Relaxed structures: Y2Si3Ge3

In Y2Si3Ge3, a fraction x of the Y atoms was replaced by Sc. Every composition used one cell of 16 atoms with 4 of these sites, and the atoms and the lattice relaxed.

Y2Si3Ge3 (C2/m), relaxed in r2SCAN:
{"group": "C2/m", "cell": {"a": 21.063, "b": 3.926, "c": 7.68, "beta": 90.03}, "sites": [["Ge", "4i", 0.0371, 0.5, 0.3735], ["Ge", "4i", 0.1914, 0.5, 0.6354], ["Ge", "4i", 0.1924, 0, 0.3692], ["Si", "4i", 0.0334, 0.5, 0.8765], ["Si", "4i", 0.1926, 0.5, 0.1112], ["Si", "4i", 0.1951, 0, 0.8816], ["Y", "4i", 0.085, 0, 0.6283], ["Y", "4i", 0.0854, 0, 0.1213]]}

Y2Si3Ge3 (C2/m), relaxed in PBEsol:
{"group": "C2/m", "cell": {"a": 20.655, "b": 3.893, "c": 7.638, "beta": 90.01}, "sites": [["Ge", "4i", 0.0389, 0.5, 0.8737], ["Ge", "4i", 0.1903, 0.5, 0.1361], ["Ge", "4i", 0.1908, 0, 0.8692], ["Si", "4i", 0.0348, 0.5, 0.3763], ["Si", "4i", 0.1913, 0.5, 0.6112], ["Si", "4i", 0.1937, 0, 0.3812], ["Y", "4i", 0.0834, 0, 0.1288], ["Y", "4i", 0.0838, 0, 0.6208]]}

Y2Si3Ge3 (C2/m), relaxed in HSE06:
{"group": "C2/m", "cell": {"a": 20.903, "b": 3.922, "c": 7.669, "beta": 90.02}, "sites": [["Ge", "4i", 0.0379, 0.5, 0.8735], ["Ge", "4i", 0.191, 0.5, 0.1361], ["Ge", "4i", 0.1919, 0, 0.8692], ["Si", "4i", 0.034, 0.5, 0.3765], ["Si", "4i", 0.192, 0.5, 0.6101], ["Si", "4i", 0.195, 0, 0.3817], ["Y", "4i", 0.0842, 0, 0.129], ["Y", "4i", 0.0848, 0, 0.6207]]}

Y3ScSi6Ge6 (Cm), relaxed in PBEsol:
{"group": "Cm", "cell": {"a": 20.313, "b": 3.866, "c": 7.605, "beta": 90.01}, "sites": [["Ge", "2a", 0.0352, 0.5, 0.377], ["Ge", "2a", 0.1909, 0, 0.3809], ["Ge", "2a", 0.1913, 0.5, 0.1126], ["Ge", "2a", 0.3109, 0, 0.3873], ["Ge", "2a", 0.3125, 0.5, 0.1142], ["Ge", "2a", 0.4556, 0, 0.116], ["Sc", "2a", 0.4166, 0.5, 0.8698], ["Si", "2a", 0.0326, 0.5, 0.8739], ["Si", "2a", 0.1928, 0.5, 0.6395], ["Si", "2a", 0.1957, 0, 0.869], ["Si", "2a", 0.31, 0.5, 0.6344], ["Si", "2a", 0.3139, 0, 0.8624], ["Si", "2a", 0.4597, 0, 0.6333], ["Y", "2a", 0.0822, 0, 0.1218], ["Y", "2a", 0.0827, 0, 0.6294], ["Y", "2a", 0.4174, 0.5, 0.3786]]}

YScSi3Ge3 (C2/m), relaxed in PBEsol:
{"group": "C2/m", "cell": {"a": 20.034, "b": 3.847, "c": 7.544, "beta": 90.05}, "sites": [["Ge", "4i", 0.0425, 0.5, 0.8821], ["Ge", "4i", 0.186, 0.5, 0.1344], ["Ge", "4i", 0.1898, 0, 0.874], ["Sc", "4i", 0.0821, 0, 0.1308], ["Si", "4i", 0.0359, 0.5, 0.369], ["Si", "4i", 0.1909, 0.5, 0.6126], ["Si", "4i", 0.1911, 0, 0.3776], ["Y", "4i", 0.0819, 0, 0.6208]]}

YScSi3Ge3 (C2/m), relaxed in HSE06:
{"group": "C2/m", "cell": {"a": 20.3, "b": 3.871, "c": 7.571, "beta": 90.05}, "sites": [["Ge", "4i", 0.0414, 0.5, 0.3818], ["Ge", "4i", 0.1868, 0.5, 0.634], ["Ge", "4i", 0.191, 0, 0.3737], ["Sc", "4i", 0.0832, 0, 0.6316], ["Si", "4i", 0.0349, 0.5, 0.8693], ["Si", "4i", 0.1916, 0.5, 0.1121], ["Si", "4i", 0.1925, 0, 0.8783], ["Y", "4i", 0.0831, 0, 0.1202]]}

YSc3Si6Ge6 (Cm), relaxed in PBEsol:
{"group": "Cm", "cell": {"a": 19.645, "b": 3.811, "c": 7.523, "beta": 90.0}, "sites": [["Ge", "2a", 0.038, 0.5, 0.6317], ["Ge", "2a", 0.1868, 0.5, 0.8855], ["Ge", "2a", 0.1896, 0, 0.6241], ["Ge", "2a", 0.314, 0.5, 0.8805], ["Ge", "2a", 0.3153, 0, 0.6148], ["Ge", "2a", 0.4519, 0, 0.8761], ["Sc", "2a", 0.0806, 0, 0.8799], ["Sc", "2a", 0.4187, 0.5, 0.1297], ["Sc", "2a", 0.4191, 0.5, 0.6198], ["Si", "2a", 0.0337, 0.5, 0.1188], ["Si", "2a", 0.1925, 0.5, 0.3619], ["Si", "2a", 0.193, 0, 0.1277], ["Si", "2a", 0.3132, 0.5, 0.3692], ["Si", "2a", 0.3146, 0, 0.137], ["Si", "2a", 0.4586, 0, 0.3729], ["Y", "2a", 0.0806, 0, 0.3706]]}

Sc2Si3Ge3 (C2/m), relaxed in PBEsol:
{"group": "C2/m", "cell": {"a": 19.203, "b": 3.782, "c": 7.503, "beta": 90.0}, "sites": [["Ge", "4i", 0.0434, 0.5, 0.127], ["Ge", "4i", 0.1855, 0, 0.1307], ["Ge", "4i", 0.1856, 0.5, 0.8643], ["Sc", "4i", 0.0792, 0, 0.8703], ["Sc", "4i", 0.0796, 0, 0.38], ["Si", "4i", 0.0398, 0.5, 0.6229], ["Si", "4i", 0.1868, 0.5, 0.3879], ["Si", "4i", 0.1883, 0, 0.6195]]}

Sc2Si3Ge3 (C2/m), relaxed in HSE06:
{"group": "C2/m", "cell": {"a": 19.486, "b": 3.8, "c": 7.53, "beta": 90.01}, "sites": [["Ge", "4i", 0.0422, 0.5, 0.873], ["Ge", "4i", 0.1865, 0.5, 0.1359], ["Ge", "4i", 0.1867, 0, 0.8694], ["Sc", "4i", 0.0805, 0, 0.1301], ["Sc", "4i", 0.0811, 0, 0.6198], ["Si", "4i", 0.0385, 0.5, 0.377], ["Si", "4i", 0.1877, 0.5, 0.6112], ["Si", "4i", 0.1899, 0, 0.3807]]}
